Computed properties of Sr2LiAg3Al2Se8 (P2)

This crystal was built from BaAg2AlSe4 (I222) by replacing Ba by Sr, then replacing 25% of the Ag by Li in an ordered pattern.

Method
PBEsol: plane-wave DFT (GPAW), gave the structure

Computing times, on virtual CPUs of a shared Intel Xeon server
Method | k-points | One run
PBEsol (GPAW) | 4×4×4 | 3.1 min on 8 CPUs
r2SCAN (VASP) | 4×4×4 | not given
TASK (VASP) | 4×4×4 | not given
HSE06 (VASP) | 3×3×2 | not given
One run is the wall time to compute the 16-atom cell from scratch, at fixed geometry with those k-points, plus any analysis of its bands, orbitals and charges, which differs between methods.

The density of states is a broadened average over interpolated bands, and can be 20% or more from the value at the Fermi level itself.

Structure
Monoclinic, P2 (No. 3), with a = 6.990 Å, b = 7.759 Å, c = 7.003 Å, β = 90.1°
Al 1b (0, 0.000, 1/2), 1c (1/2, 0.500, 0)
Se 2e (0.200, 0.169, 0.702), 2e (0.699, 0.678, 0.201), 2e (0.199, 0.824, 0.299), 2e (0.297, 0.333, 0.200)
Li 1a (0, 0.250, 0)
Ag 1d (1/2, 0.774, 1/2), 1a (0, 0.733, 0), 1d (1/2, 0.234, 1/2)
Sr 1c (1/2, 0.007, 0), 1b (0, 0.495, 1/2)

Properties
Formation energy (eV/atom): PBEsol gives −0.901
Volume per atom (Å³): PBEsol gives 23.74
Density of states within 0.4 eV of E_F (states/eV per atom): PBEsol gives 0.29

It has no band gap in PBEsol, and the states at the Fermi level are mainly Se p and Ag d.

Stability
The machine-learned potential SevenNet-0 relaxes the crystal into a higher symmetry, or very nearly so. Its PBEsol energy of mixing from SrAg2AlSe4 and SrLi2AlSe4 in the I222 structure is −9 meV/atom.